Computed properties of MgLa2Y (P4mm)

The starting structure is a calculated one from the Alexandria database (agm003176375).

How was it computed?
The geometry is from r2SCAN (our DFT code, 500 eV cutoff) under symmetry constraints. Values from PBEsol (our DFT code) follow a separate relaxation.

Computing times, on virtual CPUs of a shared AMD EPYC server
Method | k-points | One run
r2SCAN (our DFT code) | 11×11×4 | 56 s on 1 CPU
r2SCAN (VASP) | 11×11×4 | not given
PBEsol (our DFT code) | 11×11×4 | 30 s on 1 CPU
rMS-RPBEl (VASP) | 11×11×4 | not given
TPSS (VASP) | 11×11×4 | not given
HSE06 (our DFT code) | 9×9×3 | 92 s on 2 CPUs
HISS+SOC (our DFT code) | 9×9×3 | 4.6 min on 8 CPUs
One run is the wall time to compute the 4-atom cell from scratch, at fixed geometry with those k-points, plus any analysis of its bands, orbitals and charges, which differs between methods.

The plasma energy is the unscreened one, from the bands' slopes on the Fermi surface, which was sampled on a fine grid of its own, and not on the k-mesh. It is not the plasmon's energy, which is shifted by transitions between bands. Among metals that have been measured, Drude fits to optical data mostly come within 10% of such values for simple and noble metals. They are up to about 40% lower for transition metals and their compounds, and lower still for strongly correlated ones. The mean over directions is a root mean square. The product ρλ of resistivity and mean free path follows from the Fermi surface alone, which was sampled on a fine grid of its own, and not on the k-mesh. It assumes one mean free path λ for all electrons, and gives neither ρ nor λ by itself. The smaller it is, the less resistivity a thin film's or wire's surfaces add. As a guide to real films it is rough: among metals that have been measured, fits to resistivity against thickness match it for some, and are larger for most, at times tenfold. The mean over directions is a harmonic one.

Where are the atoms?
The crystal is tetragonal, P4mm (No. 99), with a = 3.776 Å, c = 9.213 Å. Its sites are Mg 1b (1/2, 1/2, 0.762); Y 1a (0, 0, 0.553); La 1a (0, 0, 0.000), 1b (1/2, 1/2, 0.281).

What does the calculation predict?
Property | r2SCAN | PBEsol
Formation energy (eV/atom) | −0.042 | −0.035
Volume per atom (Å³) | 32.84 | 30.66
Drude plasma energy (mean over directions), in eV | 3.33 | 3.47
Resistivity times mean free path, ρλ (mean over directions), in 10⁻¹⁶ Ω m² | 15.5 | 14.3

It has no band gap in r2SCAN, and the states at the Fermi level are mainly La d and Y d. It has none in HSE06 or HISS+SOC either.

What is known of its stability?
At 0 K, PBEsol finds an imaginary vibration in a supercell of 128 atoms, which may only come from too few k-points.